Relaxed structures: Fe3Co2Pt7Ni2

The amount of Al in Fe3Co2Pt7Ni2 was varied, by putting it in place of one Pt atom (next to 8 Co and 4 Pt) in cells of 28 and 14 atoms. In each cell the atoms and the lattice relaxed.

Fe3Co2Pt7Ni2 (P4/mmm), spin-polarized, relaxed in r2SCAN:
{"group": "P4/mmm", "cell": {"a": 2.707, "c": 25.797}, "sites": [["Co", "2h", 0.5, 0.5, 0.0713], ["Fe", "1d", 0.5, 0.5, 0.5], ["Fe", "2h", 0.5, 0.5, 0.3542], ["Ni", "2h", 0.5, 0.5, 0.2114], ["Pt", "1a", 0, 0, 0], ["Pt", "2g", 0, 0, 0.1413], ["Pt", "2g", 0, 0, 0.2821], ["Pt", "2g", 0, 0, 0.4272]]}

Fe3Co2Pt7Ni2 (P4/mmm), spin-polarized, relaxed in HSE06:
{"group": "P4/mmm", "cell": {"a": 2.776, "c": 25.511}, "sites": [["Co", "2h", 0.5, 0.5, 0.0716], ["Fe", "1d", 0.5, 0.5, 0.5], ["Fe", "2h", 0.5, 0.5, 0.3547], ["Ni", "2h", 0.5, 0.5, 0.2122], ["Pt", "1a", 0, 0, 0], ["Pt", "2g", 0, 0, 0.1434], ["Pt", "2g", 0, 0, 0.2821], ["Pt", "2g", 0, 0, 0.4276]]}

Al substituting for Pt (next to 8 Co and 4 Pt) in Fe3Co2Pt7Ni2 (P4/mmm), 7.14% Al, spin-polarized, relaxed in PBEsol:
{"group": "I4/mmm", "cell": {"a": 3.769, "c": 51.359}, "sites": [["Al", "2a", 0, 0, 0], ["Co", "8g", 0, 0.5, 0.0357], ["Fe", "4d", 0, 0.5, 0.25], ["Fe", "8g", 0, 0.5, 0.1771], ["Ni", "8g", 0, 0.5, 0.1055], ["Pt", "2b", 0, 0, 0.5], ["Pt", "4e", 0, 0, 0.07], ["Pt", "4e", 0, 0, 0.1412], ["Pt", "4e", 0, 0, 0.2136], ["Pt", "4e", 0, 0, 0.2864], ["Pt", "4e", 0, 0, 0.3587], ["Pt", "4e", 0, 0, 0.43]]}

Al substituting for Pt (next to 8 Co and 4 Pt) in Fe3Co2Pt7Ni2 (P4/mmm), 7.14% Al, spin-polarized, relaxed in r2SCAN:
{"group": "I4/mmm", "cell": {"a": 3.804, "c": 51.961}, "sites": [["Al", "2a", 0, 0, 0], ["Co", "8g", 0, 0.5, 0.0362], ["Fe", "4d", 0, 0.5, 0.25], ["Fe", "8g", 0, 0.5, 0.1771], ["Ni", "8g", 0, 0.5, 0.1058], ["Pt", "2b", 0, 0, 0.5], ["Pt", "4e", 0, 0, 0.0705], ["Pt", "4e", 0, 0, 0.1412], ["Pt", "4e", 0, 0, 0.2135], ["Pt", "4e", 0, 0, 0.2864], ["Pt", "4e", 0, 0, 0.359], ["Pt", "4e", 0, 0, 0.4294]]}

Al substituting for Pt (next to 8 Co and 4 Pt) in Fe3Co2Pt7Ni2 (P4/mmm), 14.3% Al, spin-polarized, relaxed in PBEsol:
14
Lattice="2.6915 0 0 0 2.6915 0 0 0 24.8725" pbc="T T T"
Al 0 0 0
Co 1.346 1.346 1.544
Pt 0 0 3.305
Ni 1.346 1.346 5.086
Pt 0 0 6.903
Fe 1.346 1.346 8.729
Pt 0 0 10.584
Fe 1.346 1.346 12.436
Pt 0 0 14.289
Fe 1.346 1.346 16.143
Pt 0 0 17.97
Ni 1.346 1.346 19.787
Pt 0 0 21.568
Co 1.346 1.346 23.329

Al substituting for Pt (next to 8 Co and 4 Pt) in Fe3Co2Pt7Ni2 (P4/mmm), 14.3% Al, spin-polarized, relaxed in r2SCAN:
14
Lattice="2.7333 0 0 0 2.7333 0 0 0 24.8313" pbc="T T T"
Al 0 0 0
Co 1.367 1.367 1.535
Pt 0 0 3.269
Ni 1.367 1.367 5.045
Pt 0 0 6.843
Fe 1.367 1.367 8.691
Pt 0 0 10.555
Fe 1.367 1.367 12.416
Pt 0 0 14.277
Fe 1.367 1.367 16.14
Pt 0 0 17.988
Ni 1.367 1.367 19.787
Pt 0 0 21.562
Co 1.367 1.367 23.296

Al substituting for Pt (next to 8 Co and 4 Pt) in Fe3Co2Pt7Ni2 (P4/mmm), 14.3% Al, spin-polarized, relaxed in HSE06 (doubtful):
14
Lattice="2.7977 0 0 0 2.7977 0 0 0 24.7809" pbc="T T T"
Al 0 0 0
Co 1.399 1.399 1.617
Pt 0 0 3.323
Ni 1.399 1.399 5.1
Pt 0 0 6.868
Fe 1.399 1.399 8.715
Pt 0 0 10.566
Fe 1.399 1.399 12.39
Pt 0 0 14.215
Fe 1.399 1.399 16.066
Pt 0 0 17.913
Ni 1.399 1.399 19.681
Pt 0 0 21.458
Co 1.399 1.399 23.164
